Relaxed structures: CuSe

In CuSe, every Cu atom was replaced by Mg, Ni or Cd. Each began in the structure of CuSe, and the atoms and the lattice relaxed within its symmetry.

CuSe (F-43m), relaxed in PBEsol (GPAW):
{"group": "F-43m", "cell": {"a": 5.415}, "sites": [["Cu", "4a", 0, 0, 0], ["Se", "4d", 0.25, 0.25, 0.75]]}

CuSe (F-43m), relaxed in AM05 (VASP):
{"group": "F-43m", "cell": {"a": 5.415}, "sites": [["Cu", "4a", 0, 0, 0], ["Se", "4d", 0.25, 0.25, 0.75]]}

CuSe (F-43m), relaxed in LDA (CP2K):
{"group": "F-43m", "cell": {"a": 5.38}, "sites": [["Cu", "4a", 0, 0, 0], ["Se", "4d", 0.25, 0.25, 0.75]]}

NiSe (F-43m), relaxed in PBEsol (GPAW):
{"group": "F-43m", "cell": {"a": 5.251}, "sites": [["Ni", "4a", 0, 0, 0], ["Se", "4d", 0.25, 0.25, 0.75]]}

NiSe (F-43m), relaxed in LDA (CP2K):
{"group": "F-43m", "cell": {"a": 5.2}, "sites": [["Ni", "4a", 0, 0, 0], ["Se", "4d", 0.25, 0.25, 0.75]]}

NiSe (F-43m), held on the lattice of CuSe, spin-polarized, relaxed in PBEsol (GPAW):
{"group": "F-43m", "cell": {"a": 5.415}, "sites": [["Ni", "4a", 0, 0, 0], ["Se", "4d", 0.25, 0.25, 0.75]]}

NiSe (F-43m), held on the lattice of CuSe, spin-polarized, relaxed in LDA (CP2K):
{"group": "F-43m", "cell": {"a": 5.38}, "sites": [["Ni", "4a", 0, 0, 0], ["Se", "4d", 0.25, 0.25, 0.75]]}
